Relaxed structures: Hf3TiS2Se6

One point defect at a time was put into Hf3TiS2Se6: Hf vacancy (site 1 of 3); S interstitial. The perfect cell has 48 atoms. Its lattice was held, and the atoms relaxed.

A neutral Hf vacancy (site 1 of 3) in Hf3TiS2Se6 (P3m1), 48-atom cell, spin-polarized, relaxed in r2SCAN+D3(BJ):
{"group": "P3m1", "cell": {"a": 7.353, "c": 24.285}, "sites": [["Hf", "1a", 0, 0, 0.2442], ["Hf", "1a", 0, 0, 0.5057], ["Hf", "3d", 0, 0.5, 0.5056], ["Hf", "3d", 0, 0.5, 0.2441], ["Hf", "3d", 0.5002, 0.0004, 0.9963], ["S", "1c", "2/3", "1/3", 0.1868], ["S", "1c", "2/3", "1/3", 0.6964], ["S", "3d", 0.1666, 0.3332, 0.187], ["S", "3d", 0.1671, 0.3343, 0.6963], ["Se", "1b", "1/3", "2/3", 0.0622], ["Se", "1b", "1/3", "2/3", 0.3106], ["Se", "1b", "1/3", "2/3", 0.5712], ["Se", "1b", "1/3", "2/3", 0.8102], ["Se", "1c", "2/3", "1/3", 0.4402], ["Se", "1c", "2/3", "1/3", 0.9298], ["Se", "3d", 0.166, 0.332, 0.9325], ["Se", "3d", 0.1667, 0.3333, 0.4402], ["Se", "3d", 0.3294, 0.1647, 0.0587], ["Se", "3d", 0.3325, 0.1663, 0.8093], ["Se", "3d", 0.3334, 0.1667, 0.5712], ["Se", "3d", 0.3335, 0.1668, 0.3107], ["Ti", "1a", 0, 0, 0.7467], ["Ti", "3d", 0.5003, 0.0005, 0.7474]]}

A neutral Hf vacancy (site 1 of 3) in Hf3TiS2Se6 (P3m1), 48-atom cell, spin-polarized, relaxed in rVV10 (doubtful):
{"group": "P3m1", "cell": {"a": 7.44, "c": 24.276}, "sites": [["Hf", "1a", 0, 0, 0.2438], ["Hf", "1a", 0, 0, 0.5057], ["Hf", "3d", 0, 0.5, 0.5057], ["Hf", "3d", 0, 0.5, 0.9952], ["Hf", "3d", 0.5, 0, 0.2439], ["S", "1c", "2/3", "1/3", 0.1863], ["S", "1c", "2/3", "1/3", 0.6963], ["S", "3d", 0.1667, 0.3334, 0.1862], ["S", "3d", 0.1672, 0.3344, 0.6961], ["Se", "1b", "1/3", "2/3", 0.0623], ["Se", "1b", "1/3", "2/3", 0.312], ["Se", "1b", "1/3", "2/3", 0.5726], ["Se", "1b", "1/3", "2/3", 0.8121], ["Se", "1c", "2/3", "1/3", 0.4389], ["Se", "1c", "2/3", "1/3", 0.9274], ["Se", "3d", 0.1646, 0.3292, 0.9306], ["Se", "3d", 0.1666, 0.3333, 0.4389], ["Se", "3d", 0.3322, 0.1661, 0.8108], ["Se", "3d", 0.3332, 0.1666, 0.3119], ["Se", "3d", 0.3334, 0.1667, 0.5726], ["Se", "3d", 0.3354, 0.1677, 0.0598], ["Ti", "1a", 0, 0, 0.746], ["Ti", "3d", 0.5004, 0.0009, 0.7476]]}

A neutral S interstitial in Hf3TiS2Se6 (P3m1), 48-atom cell, relaxed in r2SCAN+D3(BJ):
{"group": "P3m1", "cell": {"a": 7.353, "c": 24.285}, "sites": [["Hf", "1c", "2/3", "1/3", 0.2381], ["Hf", "1c", "2/3", "1/3", 0.5031], ["Hf", "1c", "2/3", "1/3", 0.9949], ["Hf", "3d", 0.1667, 0.3333, 0.995], ["Hf", "3d", 0.1667, 0.3334, 0.2384], ["Hf", "3d", 0.1681, 0.3361, 0.5145], ["S", "1b", "1/3", "2/3", 0.1813], ["S", "1b", "1/3", "2/3", 0.6955], ["S", "1c", "2/3", "1/3", 0.4058], ["S", "3d", 0.3337, 0.1668, 0.6961], ["S", "3d", 0.3337, 0.1669, 0.1814], ["Se", "1a", 0, 0, 0.0603], ["Se", "1a", 0, 0, 0.3047], ["Se", "1a", 0, 0, 0.5795], ["Se", "1a", 0, 0, 0.8085], ["Se", "1b", "1/3", "2/3", 0.4467], ["Se", "1b", "1/3", "2/3", 0.9298], ["Se", "3d", 0.0019, 0.5009, 0.3047], ["Se", "3d", 0.2846, 0.1423, 0.4427], ["Se", "3d", 0.3333, 0.1666, 0.9298], ["Se", "3d", 0.5, 0, 0.8088], ["Se", "3d", 0.5, 0, 0.0603], ["Se", "3d", 0.5067, 0.0135, 0.575], ["Ti", "1c", "2/3", "1/3", 0.7457], ["Ti", "3d", 0.1675, 0.335, 0.7472]]}

A neutral S interstitial in Hf3TiS2Se6 (P3m1), 48-atom cell, relaxed in rVV10:
{"group": "P3m1", "cell": {"a": 7.44, "c": 24.276}, "sites": [["Hf", "1c", "2/3", "1/3", 0.2375], ["Hf", "1c", "2/3", "1/3", 0.5036], ["Hf", "1c", "2/3", "1/3", 0.9951], ["Hf", "3d", 0.1667, 0.3333, 0.9952], ["Hf", "3d", 0.1667, 0.3335, 0.238], ["Hf", "3d", 0.1686, 0.3371, 0.5146], ["S", "1b", "1/3", "2/3", 0.1803], ["S", "1b", "1/3", "2/3", 0.6947], ["S", "1c", "2/3", "1/3", 0.4046], ["S", "3d", 0.3336, 0.1668, 0.6956], ["S", "3d", 0.3337, 0.1669, 0.1805], ["Se", "1a", 0, 0, 0.0618], ["Se", "1a", 0, 0, 0.3056], ["Se", "1a", 0, 0, 0.5805], ["Se", "1a", 0, 0, 0.8096], ["Se", "1b", "1/3", "2/3", 0.4451], ["Se", "1b", "1/3", "2/3", 0.9288], ["Se", "3d", 0.0024, 0.5012, 0.3056], ["Se", "3d", 0.283, 0.1415, 0.4412], ["Se", "3d", 0.3332, 0.1666, 0.9288], ["Se", "3d", 0.5, 0.0001, 0.0617], ["Se", "3d", 0.5001, 0.0003, 0.81], ["Se", "3d", 0.5065, 0.013, 0.5764], ["Ti", "1c", "2/3", "1/3", 0.7432], ["Ti", "3d", 0.1688, 0.3376, 0.7476]]}
